Relaxed structures: PdCu

The amount of Ga in PdCu was varied, by putting it in place of one Cu atom in cells of 54, 32 and 16 atoms. In each cell the atoms and the lattice relaxed.

PdCu (Pm-3m), relaxed in LAK (VASP):
{"group": "Pm-3m", "cell": {"a": 3.056}, "sites": [["Cu", "1b", 0.5, 0.5, 0.5], ["Pd", "1a", 0, 0, 0]]}

PdCu (Pm-3m), relaxed in HSE12s (our DFT code):
{"group": "Pm-3m", "cell": {"a": 3.005}, "sites": [["Cu", "1b", 0.5, 0.5, 0.5], ["Pd", "1a", 0, 0, 0]]}

Ga substituting for Cu in PdCu (Pm-3m), 3.7% Ga, relaxed in r2SCAN (our DFT code):
{"group": "Pm-3m", "cell": {"a": 8.944}, "sites": [["Cu", "6e", 0, 0, 0.3382], ["Cu", "8g", 0.3336, 0.3336, 0.3336], ["Cu", "12i", 0, 0.3333, 0.3333], ["Ga", "1a", 0, 0, 0], ["Pd", "1b", 0.5, 0.5, 0.5], ["Pd", "6f", 0.1663, 0.5, 0.5], ["Pd", "8g", 0.1652, 0.1652, 0.1652], ["Pd", "12j", 0.1676, 0.1676, 0.5]]}

Ga substituting for Cu in PdCu (Pm-3m), 3.7% Ga, relaxed in PBEsol (our DFT code):
{"group": "Pm-3m", "cell": {"a": 8.891}, "sites": [["Cu", "6e", 0, 0, 0.338], ["Cu", "8g", 0.3337, 0.3337, 0.3337], ["Cu", "12i", 0, 0.3333, 0.3333], ["Ga", "1a", 0, 0, 0], ["Pd", "1b", 0.5, 0.5, 0.5], ["Pd", "6f", 0.1663, 0.5, 0.5], ["Pd", "8g", 0.1655, 0.1655, 0.1655], ["Pd", "12j", 0.1676, 0.1676, 0.5]]}

Ga substituting for Cu in PdCu (Pm-3m), 6.25% Ga, relaxed in r2SCAN (our DFT code):
{"group": "Fm-3m", "cell": {"a": 11.932}, "sites": [["Cu", "4b", 0, 0, 0.5], ["Cu", "8c", 0.25, 0.25, 0.25], ["Cu", "24d", 0, 0.25, 0.25], ["Cu", "24e", 0, 0, 0.2531], ["Ga", "4a", 0, 0, 0], ["Pd", "32f", 0.1239, 0.1239, 0.1239], ["Pd", "32f", 0.1255, 0.1255, 0.3745]]}

Ga substituting for Cu in PdCu (Pm-3m), 6.25% Ga, relaxed in PBEsol (our DFT code):
{"group": "Fm-3m", "cell": {"a": 11.862}, "sites": [["Cu", "4b", 0, 0, 0.5], ["Cu", "8c", 0.25, 0.25, 0.25], ["Cu", "24d", 0, 0.25, 0.25], ["Cu", "24e", 0, 0, 0.2529], ["Ga", "4a", 0, 0, 0], ["Pd", "32f", 0.1241, 0.1241, 0.1241], ["Pd", "32f", 0.1255, 0.1255, 0.3745]]}

Ga substituting for Cu in PdCu (Pm-3m), 12.5% Ga, relaxed in r2SCAN (our DFT code):
{"group": "Pm-3m", "cell": {"a": 5.972}, "sites": [["Cu", "1b", 0.5, 0.5, 0.5], ["Cu", "3c", 0, 0.5, 0.5], ["Cu", "3d", 0, 0, 0.5], ["Ga", "1a", 0, 0, 0], ["Pd", "8g", 0.2489, 0.2489, 0.2489]]}

Ga substituting for Cu in PdCu (Pm-3m), 12.5% Ga, relaxed in PBEsol (our DFT code):
{"group": "Pm-3m", "cell": {"a": 5.938}, "sites": [["Cu", "1b", 0.5, 0.5, 0.5], ["Cu", "3c", 0, 0.5, 0.5], ["Cu", "3d", 0, 0, 0.5], ["Ga", "1a", 0, 0, 0], ["Pd", "8g", 0.2492, 0.2492, 0.2492]]}

Ga substituting for Cu in PdCu (Pm-3m), 12.5% Ga, relaxed in LDA (Quantum ESPRESSO):
{"group": "Pm-3m", "cell": {"a": 5.875}, "sites": [["Cu", "1b", 0.5, 0.5, 0.5], ["Cu", "3c", 0, 0.5, 0.5], ["Cu", "3d", 0, 0, 0.5], ["Ga", "1a", 0, 0, 0], ["Pd", "8g", 0.2494, 0.2494, 0.2494]]}

Ga substituting for Cu in PdCu (Pm-3m), 12.5% Ga, relaxed in LAK (VASP):
{"group": "Pm-3m", "cell": {"a": 6.12}, "sites": [["Cu", "1b", 0.5, 0.5, 0.5], ["Cu", "3c", 0, 0.5, 0.5], ["Cu", "3d", 0, 0, 0.5], ["Ga", "1a", 0, 0, 0], ["Pd", "8g", 0.248, 0.248, 0.248]]}

Ga substituting for Cu in PdCu (Pm-3m), 12.5% Ga, relaxed in HSE12s (our DFT code):
{"group": "Pm-3m", "cell": {"a": 6.012}, "sites": [["Cu", "1b", 0.5, 0.5, 0.5], ["Cu", "3c", 0, 0.5, 0.5], ["Cu", "3d", 0, 0, 0.5], ["Ga", "1a", 0, 0, 0], ["Pd", "8g", 0.2472, 0.2472, 0.2472]]}

Ga substituting for Cu in PdCu (Pm-3m), 12.5% Ga, relaxed in HSE06 (our DFT code):
{"group": "Pm-3m", "cell": {"a": 6.008}, "sites": [["Cu", "1b", 0.5, 0.5, 0.5], ["Cu", "3c", 0, 0.5, 0.5], ["Cu", "3d", 0, 0, 0.5], ["Ga", "1a", 0, 0, 0], ["Pd", "8g", 0.2477, 0.2477, 0.2477]]}
